Relaxed structures from a DFT study of interstitial Ta in GeO2 (P3121)

They can include metastable forms and reference structures, such as a clean host or a free molecule. Learned potentials proposed many of the starting structures, and made any amorphous part.

A periodic cell (Ge54O108Ta, charge +5), relaxed in r2SCAN:
163
Lattice="7.4813 -4.3193 -11.3487 0 8.6387 -11.3487 7.4813 4.3193 11.3487" pbc="T T T"
Ge 8.972 4.878 -19.844
O 8.031 2.586 -17.406
Ge 6.347 2.317 -16.945
O 5.701 3.887 -16.511
O 8.603 5.516 -15.745
O 3.677 5.594 -15.604
O 6.237 1.305 -15.485
Ge 9.678 4.211 -15.181
Ge 7.128 -0.145 -15.121
Ge 4.681 4.233 -15.108
O 8.657 2.841 -14.693
O 11.084 7.148 -14.749
O 6.125 7.239 -14.672
O 10.625 4.593 -13.751
O 5.711 4.604 -13.716
O 8.224 0.2 -13.559
Ge 6.361 6.172 -13.273
Ge 11.263 6.175 -13.266
Ge 8.799 1.973 -13.178
O 7.807 -2.557 -12.791
O 8.042 5.989 -12.797
O 5.49 1.64 -12.697
O 3.027 6.073 -12.735
Ge 8.499 -1.092 -12.19
O 5.583 6.898 -11.856
O 10.469 6.955 -11.892
O 7.923 2.675 -11.85
Ge 11.3 2.459 -11.364
Ge 8.802 6.719 -11.374
Ge 13.76 6.659 -11.397
Ge 6.244 2.451 -11.329
Ge 3.937 6.605 -11.348
O 10.611 3.995 -10.902
O 13.132 8.246 -10.945
O 3.499 8.318 -10.883
O 8.121 8.29 -10.887
O 8.271 -0.094 -10.816
O 5.636 4.022 -10.849
O 11.16 1.352 -9.971
O 6.099 1.43 -9.879
O 3.647 5.7 -9.883
O 8.623 5.707 -9.936
O 13.613 5.674 -9.931
Ge 12.17 8.589 -9.514
Ge 7.197 0.157 -9.412
Ge 4.678 4.34 -9.392
Ge 9.663 4.372 -9.445
Ge 7.191 8.588 -9.422
O 6.287 -1.312 -9.047
O 8.657 3.009 -8.953
O 3.656 2.998 -8.914
O 6.113 7.31 -8.923
O 11.168 7.293 -8.914
O 1.14 7.531 -8.708
O 3.332 9.378 -8.326
O 13.367 8.981 -8.226
O 8.29 0.387 -8.062
O 10.731 4.665 -8.073
O 8.201 9.035 -8.061
O 5.725 4.673 -8.013
Ge 6.244 -2.371 -7.664
Ge 3.907 1.927 -7.533
Ge 8.904 1.973 -7.546
Ge 1.349 6.226 -7.47
Ge 6.397 6.225 -7.54
Ge 11.377 6.207 -7.53
O 8.104 -2.721 -7.237
O 10.585 1.713 -7.086
O 3.051 6.022 -7.089
O 8.076 6.014 -7.09
O 5.58 1.67 -7.034
O 13.046 5.933 -7.012
O 10.489 -1.526 -6.265
O 5.606 -1.792 -6.159
O 5.576 6.967 -6.157
O 3.124 2.629 -6.107
O 8.083 2.565 -6.102
O 10.567 6.9 -6.125
O 13.055 2.663 -6.036
Ge 3.898 -2.013 -5.657
Ge 8.893 -1.958 -5.654
Ge 3.904 6.722 -5.71
Ge 8.888 6.67 -5.657
Ge 1.467 2.364 -5.612
Ge 6.398 2.385 -5.641
Ge 11.354 2.381 -5.637
O 8.095 -0.465 -5.289
O 3.163 8.281 -5.3
O 3.325 -0.422 -5.173
O 5.822 3.984 -5.167
O 8.252 8.241 -5.176
O 10.726 3.94 -5.143
O 0.81 3.914 -5.049
O 11.105 1.236 -4.304
O 8.64 5.617 -4.259
O 3.73 5.735 -4.256
O 1.293 1.314 -4.203
O 6.171 1.339 -4.208
O 6.234 9.912 -4.227
Ge 2.265 -0.1 -3.808
Ge 7.156 -0.073 -3.821
Ge 12.111 -0.124 -3.831
Ge 9.686 4.297 -3.762
Ge 4.822 4.441 -3.805
Ge 7.26 8.553 -3.754
O 3.687 3.124 -3.362
O 8.648 2.937 -3.318
O 13.497 2.93 -3.285
O 6.196 7.234 -3.275
O 11.121 7.229 -3.271
O 8.671 11.588 -3.274
O 13.053 0.227 -2.37
O 8.216 0.269 -2.448
O 3.309 0.373 -2.421
O 10.665 4.621 -2.328
O 5.703 4.662 -2.296
O 8.249 8.936 -2.341
Ge 3.801 1.996 -2.083
Ge 8.872 1.83 -1.98
Ge 13.564 1.82 -1.901
Ge 8.815 10.523 -1.859
Ge 6.38 6.238 -1.829
Ge 11.29 6.193 -1.848
O 10.489 1.621 -1.35
O 5.45 10.241 -1.421
O 2.953 5.926 -1.32
O 8.029 5.969 -1.313
O 4.961 1.806 -0.707
O 2.731 2.6 -0.663
O 7.978 2.52 -0.594
O 12.905 2.627 -0.492
O 5.497 6.96 -0.474
O 7.962 11.241 -0.497
O 10.519 6.939 -0.444
Ge 11.242 2.392 0.055
Ge 8.849 6.722 0.06
Ge 6.453 2.474 0.16
O 10.634 3.966 0.52
O 8.184 8.292 0.497
O 5.989 4.104 0.59
Ta 3.526 1.419 0.911
O 1.636 1.498 1.348
O 6.002 1.274 1.435
O 11.154 1.343 1.474
O 8.645 5.704 1.492
Ge 4.923 4.59 1.908
Ge 7.169 8.655 1.888
Ge 9.684 4.368 1.954
O 4.027 2.998 2.256
O 8.642 3.003 2.399
O 6.173 7.302 2.444
O 10.733 4.68 3.34
O 8.213 9.04 3.27
O 5.72 4.766 3.44
Ge 8.924 1.925 3.776
Ge 4.096 2.145 3.895
Ge 6.413 6.344 3.908
O 10.611 1.67 4.232
O 5.699 1.738 4.338
O 8.083 6.04 4.346
O 8.19 2.616 5.24
Ge 6.549 2.375 5.799
O 5.753 3.894 6.187

A periodic cell (Ge54O108Ta, charge +2, atomic moments summing to 0.8 μB), relaxed in r2SCAN:
163
Lattice="7.4813 -4.3193 -11.3487 0 8.6387 -11.3487 7.4813 4.3193 11.3487" pbc="T T T"
O 8.075 2.633 -17.499
Ge 6.401 2.367 -17.023
O 5.772 3.938 -16.552
O 3.731 5.652 -15.667
O 6.187 1.298 -15.626
O 8.609 5.526 -15.615
Ge 4.741 4.305 -15.168
Ge 7.182 -0.059 -15.119
Ge 9.706 4.236 -15.146
O 8.726 2.838 -14.699
O 11.047 7.147 -14.722
O 6.156 7.271 -14.675
O 10.669 4.579 -13.691
O 5.721 4.651 -13.736
O 8.105 0.276 -13.63
Ge 8.8 1.85 -13.255
Ge 6.34 6.226 -13.26
Ge 11.287 6.185 -13.25
O 5.566 1.689 -12.751
O 3.008 5.991 -12.761
O 8.015 6.018 -12.763
O 8.047 2.668 -11.888
O 5.521 6.934 -11.866
O 10.493 6.945 -11.871
Ge 11.318 2.591 -11.506
Ge 8.335 -2.078 -11.421
Ge 6.38 2.427 -11.373
Ge 3.851 6.691 -11.375
Ge 8.821 6.731 -11.367
Ge 13.796 6.686 -11.387
O 5.757 3.979 -10.853
O 10.676 4.078 -10.889
O 3.232 8.269 -10.886
O 8.21 8.304 -10.864
O 13.19 8.264 -10.903
O 8.813 -0.164 -10.398
O 8.588 -3.086 -9.967
O 6.291 1.316 -10.001
O 13.635 5.624 -9.973
O 3.695 5.664 -9.944
O 8.625 5.696 -9.94
Ge 2.184 8.569 -9.497
Ge 12.227 8.674 -9.479
Ge 4.749 4.348 -9.449
Ge 9.689 4.396 -9.44
Ge 7.222 8.615 -9.433
Ge 7.387 0.152 -9.305
O 6.407 -1.284 -9.048
O 3.713 3.006 -8.961
O 8.745 2.982 -8.971
O 1.217 7.195 -8.987
O 11.19 7.35 -8.965
O 6.201 7.278 -8.943
O 10.75 4.723 -8.075
O 3.2 8.97 -8.098
O 8.24 9.056 -8.067
O 13.28 9.058 -8.115
O 3.334 0.408 -8.023
O 5.768 4.667 -8.04
O 8.181 0.517 -7.789
Ge 6.439 -2.343 -7.618
Ge 11.402 6.285 -7.573
Ge 3.948 1.989 -7.536
Ge 1.42 6.223 -7.525
Ge 6.409 6.228 -7.542
Ge 8.9 2.09 -7.447
O 8.091 -2.577 -7.065
O 5.638 1.794 -7.089
O 10.593 1.808 -7.082
O 8.091 6.007 -7.072
O 13.074 6.011 -7.096
O 3.085 5.952 -7.031
O 5.572 -1.631 -6.251
O 5.578 6.926 -6.151
O 10.591 6.947 -6.155
O 10.532 -1.76 -6.075
O 13.071 2.649 -6.11
O 3.17 2.652 -6.091
O 8.076 2.805 -6.068
Ge 3.92 -1.919 -5.711
Ge 8.914 6.722 -5.678
Ge 8.843 -1.967 -5.589
Ge 1.49 2.436 -5.622
Ge 6.401 2.442 -5.633
Ge 11.386 2.405 -5.624
Ge 3.915 6.672 -5.644
O 3.267 -0.371 -5.175
O 3.274 8.25 -5.184
O 8.297 8.312 -5.237
O 8.299 -0.385 -5.059
O 0.846 3.981 -5.085
O 5.733 3.975 -5.089
O 10.768 3.966 -5.119
O 6.171 9.966 -4.375
O 1.164 1.293 -4.322
O 6.169 1.328 -4.288
O 11.09 1.275 -4.302
O 8.696 5.687 -4.261
O 3.704 5.67 -4.199
Ge 12.05 -0.144 -3.9
Ge 7.24 8.664 -3.871
Ge 2.144 -0.085 -3.846
Ge 9.706 4.338 -3.757
Ge 7.181 -0.004 -3.747
Ge 4.718 4.324 -3.698
O 13.599 2.906 -3.404
O 6.224 7.286 -3.435
O 8.622 11.509 -3.386
O 8.624 3.037 -3.27
O 11.181 7.287 -3.339
O 3.612 3.041 -3.182
O 13.018 0.215 -2.47
O 3.018 0.314 -2.36
O 8.164 8.973 -2.394
O 8.095 0.42 -2.297
O 5.704 4.745 -2.285
O 10.698 4.696 -2.338
Ge 13.718 1.763 -2.063
Ge 6.404 6.337 -1.974
Ge 3.696 1.844 -1.901
Ge 8.745 1.994 -1.855
Ge 11.387 6.26 -1.921
Ge 8.818 10.538 -1.915
O 0.422 1.378 -1.592
O 5.331 1.413 -1.425
O 8.032 6.068 -1.365
O 5.483 10.288 -1.424
O 10.396 1.734 -1.337
O 2.942 5.81 -1.236
O 5.482 7.176 -0.691
O 13.005 2.538 -0.634
O 2.741 2.573 -0.501
O 7.776 2.707 -0.539
O 10.597 7.007 -0.521
O 7.985 11.258 -0.535
Ge 6.181 2.149 -0.077
Ge 11.357 2.413 -0.027
Ge 8.94 6.788 -0.027
O 5.099 3.509 0.352
O 10.814 4.011 0.481
O 8.277 8.329 0.493
Ta 3.31 3.917 0.949
O 3.941 5.709 1.208
Ge 6.319 5.29 1.312
O 6.117 1.258 1.422
O 11.214 1.396 1.408
O 8.775 5.702 1.389
Ge 9.841 4.367 1.905
Ge 7.27 8.695 1.897
O 8.743 3.062 2.339
O 6.328 7.238 2.363
O 3.455 3.062 2.542
O 6.02 4.778 3.052
O 8.207 8.988 3.354
Ge 8.888 1.985 3.741
Ge 3.793 1.861 3.848
Ge 6.464 6.254 3.909
O 5.507 1.713 4.169
O 10.548 1.727 4.245
O 8.168 6.143 4.283
O 8.011 2.703 5.101
Ge 6.348 2.389 5.574
O 5.626 3.927 6.052

A periodic cell (Ge54O108Ta, charge +4, atomic moments summing to 0.8 μB), relaxed in r2SCAN:
163
Lattice="7.4813 -4.3193 -11.3487 0 8.6387 -11.3487 7.4813 4.3193 11.3487" pbc="T T T"
O 8.009 2.684 -17.555
Ge 6.339 2.43 -17.039
O 5.718 4.001 -16.545
O 6.171 1.379 -15.624
O 3.656 5.68 -15.627
O 8.701 5.763 -15.631
Ge 7.224 0.054 -15.148
Ge 4.717 4.358 -15.14
Ge 9.706 4.393 -15.141
O 8.662 3.061 -14.662
O 11.186 7.337 -14.688
O 6.182 7.408 -14.549
O 8.256 0.41 -13.76
O 10.744 4.721 -13.753
O 5.714 4.732 -13.725
Ge 8.86 1.985 -13.274
Ge 11.395 6.289 -13.279
Ge 6.401 6.253 -13.206
O 5.615 1.699 -12.753
O 8.084 6.028 -12.774
O 3.093 6.177 -12.707
O 10.578 6.963 -11.862
O 8.084 2.641 -11.825
O 5.61 7.012 -11.808
Ge 11.302 2.423 -11.362
Ge 8.921 6.686 -11.354
Ge 8.791 -2.013 -11.344
Ge 6.412 2.4 -11.333
Ge 3.96 6.744 -11.289
O 13.219 8.245 -10.854
O 8.278 -0.417 -10.839
O 5.747 3.962 -10.848
O 10.704 3.958 -10.809
O 8.237 8.233 -10.843
O 3.476 8.429 -10.725
O 8.562 -3.118 -9.972
O 11.124 1.264 -10.01
O 13.642 5.583 -9.992
O 6.204 1.328 -9.944
O 8.671 5.643 -9.95
O 3.715 5.673 -9.92
Ge 7.213 -0.033 -9.475
Ge 12.192 8.58 -9.455
Ge 4.731 4.301 -9.446
Ge 9.682 4.317 -9.405
Ge 7.209 8.397 -9.429
Ge 2.173 8.598 -9.414
O 6.152 -1.355 -9.004
O 3.649 2.961 -9.024
O 6.219 7.024 -8.973
O 1.271 7.159 -9.041
O 11.131 7.264 -8.98
O 8.619 2.995 -8.916
O 8.237 0.318 -8.073
O 13.208 8.957 -8.06
O 5.66 4.535 -7.953
O 10.715 4.657 -8.021
O 8.116 8.924 -8.022
O 3.171 8.969 -8.005
Ge 6.332 -2.419 -7.602
Ge 8.843 1.886 -7.564
Ge 3.818 1.952 -7.587
Ge 11.33 6.24 -7.551
Ge 6.353 6.095 -7.48
Ge 1.348 6.202 -7.539
O 8.015 -2.624 -7.114
O 10.527 1.686 -7.09
O 13.009 6.023 -7.079
O 10.497 10.22 -7.148
O 5.458 1.617 -6.997
O 8.025 5.913 -6.98
O 3.016 5.974 -7.033
O 10.468 -1.548 -6.294
O 5.505 -1.717 -6.206
O 3.04 2.644 -6.169
O 12.993 2.685 -6.193
O 5.519 6.917 -6.16
O 10.517 6.966 -6.163
O 8.021 2.474 -6.094
Ge 3.829 -2.009 -5.761
Ge 8.824 -1.894 -5.739
Ge 1.358 2.418 -5.681
Ge 6.325 2.436 -5.724
Ge 11.323 2.427 -5.69
Ge 8.852 6.744 -5.655
Ge 3.832 6.767 -5.689
O 3.122 -0.435 -5.387
O 8.162 -0.317 -5.243
O 0.753 3.991 -5.199
O 10.672 3.998 -5.232
O 3.219 8.345 -5.216
O 8.236 8.339 -5.22
O 5.865 4.017 -5.145
O 1.214 1.343 -4.287
O 11.15 1.385 -4.274
O 6.103 1.321 -4.163
O 3.696 5.733 -4.245
O 8.678 5.748 -4.2
O 6.243 10.118 -4.236
Ge 2.193 -0.071 -3.939
Ge 12.209 0.048 -3.821
Ge 9.723 4.389 -3.805
Ge 4.783 4.45 -3.811
Ge 7.29 8.783 -3.806
Ge 7.346 -0.047 -3.732
O 6.166 7.486 -3.351
O 3.899 2.995 -3.338
O 13.687 3.014 -3.332
O 8.665 3.067 -3.286
O 11.175 7.34 -3.274
O 8.644 11.653 -3.257
Ge 4.679 1.487 -2.956
O 3.487 0.251 -2.738
O 13.261 0.365 -2.441
O 8.294 0.454 -2.36
O 10.709 4.705 -2.368
O 5.785 4.827 -2.387
O 8.29 9.021 -2.36
Ge 13.924 1.921 -1.972
Ge 6.289 6.472 -1.959
Ge 8.999 2.009 -1.919
Ge 11.443 6.242 -1.927
Ge 8.887 10.609 -1.852
O 0.644 1.678 -1.486
O 5.516 1.489 -1.38
O 10.647 1.7 -1.438
O 7.95 6.011 -1.361
O 3.066 6.059 -1.443
O 5.584 10.333 -1.438
O 13.168 2.575 -0.507
O 8.133 2.715 -0.519
O 10.6 6.913 -0.494
O 5.535 6.938 -0.442
O 8.065 11.253 -0.438
O 3.061 2.343 -0.289
Ge 7.298 4.229 -0.233
Ge 11.505 2.325 -0.017
Ge 8.949 6.738 -0.026
Ge 6.368 11.01 -0.009
Ta 4.738 1.729 0.303
O 10.875 3.898 0.494
O 5.609 3.557 0.569
O 8.324 8.222 0.593
O 8.577 5.245 1.013
O 5.953 0.913 1.44
O 11.191 1.296 1.375
Ge 9.81 4.131 1.861
Ge 7.195 8.615 1.917
Ge 4.687 4.353 1.964
O 3.896 2.76 2.251
O 8.675 2.879 2.318
O 6.227 7.194 2.309
O 5.762 4.667 3.286
O 10.628 4.719 3.275
O 8.162 8.96 3.346
Ge 8.815 1.836 3.756
Ge 3.864 1.859 3.847
Ge 6.357 6.27 3.811
O 5.529 1.673 4.318
O 8.032 6.02 4.263
O 8.034 2.655 5.114
Ge 6.374 2.465 5.66
O 5.696 4.032 6.08

A periodic cell (Ge24O48Ta, charge +3), relaxed in r2SCAN:
73
Lattice="-4.9875 -8.6387 0 -9.9751 0 0 0 0 -11.3487" pbc="T T T"
Ge -4.014 -6.231 -11.337
Ge -11.084 -1.928 -11.321
Ge -6.078 -1.845 -11.298
O -1.807 -0.392 -10.858
Ta -10.258 -6.727 -10.794
O -6.65 -0.216 -10.773
O -9.429 -5.007 -10.707
O -4.125 -4.606 -10.67
O -14.094 -7.49 -10.098
O -6.314 -2.981 -9.971
O -8.976 -7.681 -9.895
O -11.226 -2.931 -9.862
Ge -7.936 -0.001 -9.486
Ge -2.759 -0.214 -9.396
Ge -5.246 -4.252 -9.336
Ge -10.214 -4.215 -9.288
O -11.122 -5.775 -8.969
O -6.357 -5.6 -9.042
O -8.767 -1.466 -9.025
O -3.727 -1.595 -8.933
O -11.879 -8.223 -8.131
O -6.821 -8.265 -8.041
O -9.152 -3.992 -7.936
O -4.317 -4.035 -7.862
Ge -6.246 -6.659 -7.619
Ge -8.523 -2.385 -7.52
Ge -11.199 -6.773 -7.424
Ge -3.563 -2.502 -7.427
O -4.565 -6.896 -7.127
O -6.837 -2.618 -7.109
O -1.878 -2.774 -6.998
O -9.551 -7.055 -6.917
O -7.043 -5.949 -6.213
O -9.369 -1.674 -6.157
O -12.074 -5.974 -6.144
O -4.37 -1.678 -6.088
Ge -3.794 -6.2 -5.716
Ge -11.037 -1.955 -5.655
Ge -6.07 -1.873 -5.706
Ge -8.66 -6.272 -5.594
O -6.821 -0.304 -5.377
O -1.755 -0.373 -5.308
O -9.393 -4.75 -5.099
O -4.289 -4.615 -5.144
O -13.955 -7.336 -4.328
O -11.237 -2.874 -4.16
O -6.325 -2.833 -4.231
O -8.632 -7.248 -4.123
Ge -7.834 -0.041 -3.97
Ge -5.259 -4.143 -3.766
Ge -2.628 -0.013 -3.824
Ge -10.338 -4.306 -3.685
O -8.834 -1.369 -3.397
O -6.264 -5.525 -3.189
O -11.577 -5.448 -3.154
O -3.683 -1.273 -3.227
O -11.756 -8.353 -2.598
O -6.373 -8.351 -2.559
Ge -5.458 -6.89 -2.368
O -9.22 -3.939 -2.328
O -4.353 -3.841 -2.286
Ge -11.65 -6.72 -1.964
Ge -8.662 -2.302 -1.933
O -13.754 -6.783 -1.763
Ge -3.575 -2.325 -1.832
O -7.024 -2.673 -1.257
O -1.948 -2.724 -1.297
O -9.933 -6.968 -1.24
Ge -7.348 -5.061 -0.91
O -5.863 -6.259 -0.65
O -9.435 -1.597 -0.517
O -4.447 -1.561 -0.487
O -12.087 -6.217 -0.222

A periodic cell (Ge24O48Ta, charge +5), relaxed in r2SCAN:
73
Lattice="-4.9875 -8.6387 0 -9.9751 0 0 0 0 -11.3487" pbc="T T T"
Ge -1.16 -1.88 -11.323
O -6.968 -0.325 -11.081
O -9.395 -4.666 -11.009
O -1.81 -0.285 -10.95
O -3.824 -4.781 -10.526
O -8.91 -7.188 -9.931
O -6.509 -2.628 -9.85
O -11.306 -2.871 -9.841
Ge -7.797 -8.506 -9.565
Ge -10.228 -4.213 -9.557
O -13.508 -7.271 -9.534
Ge -7.621 -0.201 -9.467
O -11.375 -5.577 -9.026
O -3.74 -1.23 -8.948
Ta -3.501 -5.6 -8.837
O -5.938 -5.378 -8.844
O -8.806 -1.28 -8.771
Ge -5.914 -3.612 -8.587
O -11.348 -8.467 -8.266
O -6.719 -8.128 -8.194
O -9.097 -4.044 -8.193
O -4.187 -3.712 -8.026
Ge -10.869 -6.87 -7.755
Ge -6.288 -6.603 -7.525
Ge -8.639 -2.483 -7.508
Ge -3.337 -2.15 -7.526
O -4.527 -6.55 -7.164
O -9.304 -6.946 -7.062
O -6.8 -2.849 -7.146
O -1.723 -2.602 -7.065
O -12.224 -6.042 -6.854
O -6.976 -5.881 -6.106
O -4.301 -1.669 -6.135
O -9.263 -1.881 -6
Ge -13.515 -6.354 -5.627
Ge -8.626 -6.251 -5.559
Ge -5.907 -2.071 -5.604
Ge -10.978 -1.984 -5.542
O -6.795 -0.61 -5.304
O -9.348 -4.698 -5.232
O -1.714 -0.411 -5.199
O -3.998 -4.807 -4.948
O -13.807 -7.611 -4.483
O -8.795 -7.401 -4.25
O -6.125 -3.143 -4.238
O -11.365 -3.046 -4.199
Ge -7.8 -0.293 -3.865
Ge -10.337 -4.416 -3.787
Ge -2.758 -0.106 -3.797
Ge -5.199 -4.528 -3.68
O -11.309 -5.89 -3.6
O -6.307 -5.8 -3.286
O -8.867 -1.567 -3.325
O -3.817 -1.47 -3.332
O -11.784 -8.463 -2.496
O -6.777 -8.428 -2.351
O -9.361 -4.155 -2.345
Ge -11.145 -6.872 -2.118
O -4.217 -4.11 -2.112
Ge -8.719 -2.579 -1.872
Ge -6.255 -6.837 -1.831
Ge -3.619 -2.34 -1.828
O -9.546 -7.128 -1.44
O -7.023 -2.824 -1.402
O -4.562 -6.843 -1.301
O -2.02 -2.737 -1.267
O -11.949 -5.871 -0.879
Ge -3.652 -5.437 -0.833
O -7.092 -6.056 -0.504
O -9.458 -1.787 -0.471
O -4.541 -1.749 -0.459
Ge -8.789 -6.259 -0.114
Ge -6.254 -1.89 -0.141

A periodic cell (Ge54O108Ta, charge +5), relaxed in r2SCAN:
163
Lattice="7.4813 -4.3193 -11.3487 0 8.6387 -11.3487 7.4813 4.3193 11.3487" pbc="T T T"
O 8.156 2.608 -17.491
Ge 6.506 2.393 -16.958
O 5.777 3.933 -16.541
O 6.19 1.264 -15.656
O 3.76 5.62 -15.603
O 8.678 5.634 -15.55
Ge 7.23 -0.08 -15.165
Ge 4.769 4.26 -15.126
Ge 9.678 4.255 -15.086
O 11.257 7.214 -14.824
O 8.617 2.941 -14.62
O 6.161 7.285 -14.599
O 8.201 0.278 -13.736
O 5.772 4.601 -13.708
O 10.733 4.652 -13.725
Ge 11.429 6.223 -13.372
Ge 8.807 1.846 -13.234
Ge 6.287 6.192 -13.2
O 5.496 1.611 -12.781
O 3.034 5.952 -12.768
O 7.988 6.179 -12.68
Ge 8.874 7.606 -12.228
O 10.558 7.186 -12.141
O 7.998 2.543 -11.83
O 5.503 6.922 -11.817
Ge 8.846 -1.926 -11.372
Ge 6.314 2.31 -11.378
Ge 3.813 6.692 -11.377
O 10.616 3.99 -11.021
O 8.213 -0.358 -10.887
O 5.703 3.908 -10.93
O 3.196 8.273 -10.938
O 13.184 8.266 -10.941
O 8.653 8.214 -10.546
O 8.704 -2.933 -9.914
O 6.142 1.298 -9.935
O 11.182 1.551 -9.947
O 3.707 5.692 -9.918
O 13.655 5.707 -9.922
O 8.998 5.73 -9.576
Ge 7.215 -0.018 -9.471
Ge 9.879 4.134 -9.455
Ge 4.709 4.298 -9.537
Ge 2.242 8.657 -9.514
Ge 12.319 8.782 -9.528
O 6.219 -1.391 -8.97
O 11.095 7.43 -9.02
O 3.737 2.985 -8.925
O 8.688 3.017 -8.871
O 1.215 7.365 -8.931
Ta 9.026 7.4 -8.884
O 6.435 7.613 -8.879
Ge 6.496 9.365 -8.587
O 11.086 4.563 -8.217
O 5.842 4.775 -8.228
O 3.455 9.052 -8.242
O 8.225 0.322 -8.053
O 13.258 8.986 -8.065
O 8.246 9.265 -8.069
Ge 11.576 6.151 -7.702
Ge 6.477 -2.409 -7.556
Ge 1.439 6.243 -7.588
Ge 6.154 6.346 -7.604
Ge 3.958 1.924 -7.525
Ge 8.891 1.856 -7.534
O 7.937 6.431 -7.254
O 8.158 -2.628 -7.061
O 10.588 1.635 -7.129
O 3.125 6.024 -7.108
O 13.162 6.102 -7.083
O 5.618 1.636 -7.004
O 10.219 6.999 -6.842
O 13.107 2.605 -6.222
O 5.478 7.057 -6.177
O 10.631 -1.776 -6.139
O 5.7 -1.736 -6.116
O 3.127 2.611 -6.135
O 8.119 2.575 -6.117
Ge 11.44 2.343 -5.752
Ge 1.44 2.369 -5.696
Ge 8.853 6.702 -5.693
Ge 8.944 -1.99 -5.611
Ge 4.027 -1.943 -5.62
Ge 6.445 2.349 -5.617
Ge 3.811 6.696 -5.627
O 10.775 3.917 -5.282
O 3.301 -0.401 -5.214
O 0.781 3.925 -5.212
O 5.782 3.92 -5.186
O 3.176 8.261 -5.174
O 8.365 8.279 -5.155
O 8.412 -0.398 -5.028
O 8.659 5.48 -4.49
O 6.196 9.881 -4.423
O 1.203 1.273 -4.328
O 11.212 1.324 -4.324
O 3.707 5.615 -4.256
O 6.35 1.332 -4.152
Ge 12.243 -0.02 -3.868
Ge 9.751 4.207 -3.884
Ge 2.253 -0.039 -3.823
Ge 4.736 4.263 -3.794
Ge 7.255 8.609 -3.793
Ge 7.253 -0.099 -3.748
O 6.243 7.229 -3.426
O 11.194 7.211 -3.418
O 8.69 11.566 -3.369
O 3.703 2.92 -3.338
O 8.69 2.881 -3.348
O 13.657 2.911 -3.349
O 13.243 0.295 -2.453
O 3.249 0.301 -2.406
O 5.758 4.643 -2.4
O 10.633 4.646 -2.431
O 8.19 9.001 -2.371
O 8.286 0.28 -2.124
Ge 6.358 6.237 -1.957
Ge 11.322 6.205 -1.951
Ge 3.835 1.884 -1.915
Ge 13.872 1.868 -1.942
Ge 8.856 10.57 -1.919
Ge 8.855 2.056 -1.817
O 8.031 6.034 -1.456
O 0.561 1.627 -1.398
O 5.522 1.685 -1.395
O 3.019 5.945 -1.448
O 5.56 10.272 -1.406
O 10.474 1.66 -1.303
O 5.515 7.038 -0.628
O 10.518 6.997 -0.594
O 3.043 2.604 -0.513
O 13.049 2.568 -0.532
O 8.043 11.297 -0.526
O 7.965 2.675 -0.45
Ge 6.243 2.575 -0.073
Ge 3.859 6.749 -0.137
Ge 8.843 6.799 -0.088
Ge 11.391 2.465 -0.009
Ge 6.387 11.011 -0.031
O 10.749 4.04 0.408
O 5.61 4.138 0.381
O 8.212 8.367 0.411
O 8.702 5.765 1.346
O 11.181 1.407 1.418
O 5.984 1.587 1.39
Ge 9.785 4.48 1.826
Ge 4.706 4.505 1.864
Ge 7.246 8.673 1.858
O 8.769 3.107 2.342
O 6.237 7.315 2.326
O 3.642 3.186 2.384
O 5.825 4.7 3.208
O 10.792 4.699 3.258
O 8.264 9.018 3.258
Ge 3.791 2.033 3.675
Ge 6.478 6.263 3.723
Ge 9.094 2.207 3.795
O 5.636 1.653 4.115
O 8.141 6.006 4.215
O 10.67 1.679 4.297
O 8.115 2.727 5.152
Ge 6.482 2.41 5.667
O 5.711 3.921 6.015

A periodic cell (Ge24O48Ta, charge +5), relaxed in r2SCAN:
73
Lattice="-4.9875 -8.6387 0 -9.9751 0 0 0 0 -11.3487" pbc="T T T"
Ge -5.907 -1.865 -11.328
O -1.591 -0.549 -10.968
O -8.916 -4.616 -10.885
O -4.135 -4.699 -10.828
O -6.33 -0.258 -10.299
O -13.82 -7.394 -10.029
O -8.476 -7.364 -10.012
O -11.251 -3.203 -10.04
O -6.243 -2.934 -9.989
Ge -10.079 -4.415 -9.575
Ge -5.219 -4.292 -9.507
Ge -2.319 -0.08 -9.502
Ge -7.995 -0.124 -9.416
O -10.68 -6.116 -9.333
Ta -10.127 -7.81 -8.992
O -6.267 -5.619 -9.026
O -8.867 -1.542 -8.995
O -3.834 -0.834 -8.747
O -6.351 -8.295 -8.126
O -4.279 -3.773 -8.098
O -11.856 -8.298 -7.974
O -9.33 -4.123 -8.014
Ge -6.028 -6.63 -7.608
Ge -8.72 -2.554 -7.505
Ge -3.729 -2.251 -7.473
O -2.039 -2.427 -7.117
O -9.778 -7.273 -6.987
O -4.391 -6.692 -6.994
O -7.023 -2.638 -7.044
Ge -11.461 -7.564 -6.354
O -7.096 -6.034 -6.35
O -9.468 -1.669 -6.193
O -4.686 -1.465 -6.212
O -12.025 -6.008 -5.887
Ge -8.67 -6.257 -5.682
Ge -1.173 -1.825 -5.679
Ge -6.266 -1.973 -5.612
Ge -3.804 -5.968 -5.497
O -9.321 -4.689 -5.297
O -1.854 -0.263 -5.26
O -6.889 -0.234 -5.19
O -4.385 -4.375 -5.104
O -8.956 -7.35 -4.343
O -11.286 -2.914 -4.304
O -13.985 -7.161 -4.2
O -6.472 -2.827 -4.116
Ge -7.807 -8.609 -3.808
Ge -10.191 -4.195 -3.811
Ge -12.904 -8.383 -3.574
Ge -5.361 -4.127 -3.619
O -6.3 -5.579 -3.313
O -3.805 -1.332 -3.293
O -8.813 -1.191 -3.257
O -11.223 -5.494 -3.223
O -9.027 -3.882 -2.503
O -6.75 -8.242 -2.446
O -11.626 -8.133 -2.422
O -4.358 -3.843 -2.213
Ge -5.966 -6.738 -2.022
Ge -10.989 -6.573 -1.869
Ge -8.469 -2.317 -1.932
Ge -3.522 -2.326 -1.867
O -4.287 -6.993 -1.511
O -1.84 -2.709 -1.513
O -6.771 -2.244 -1.44
O -9.341 -6.946 -1.335
O -6.661 -6.1 -0.503
O -11.841 -6.059 -0.409
O -9.269 -1.805 -0.439
O -4.231 -1.587 -0.383
Ge -13.554 -6.253 -0.063
Ge -8.346 -6.149 -0.141
Ge -10.956 -2.149 -0.097
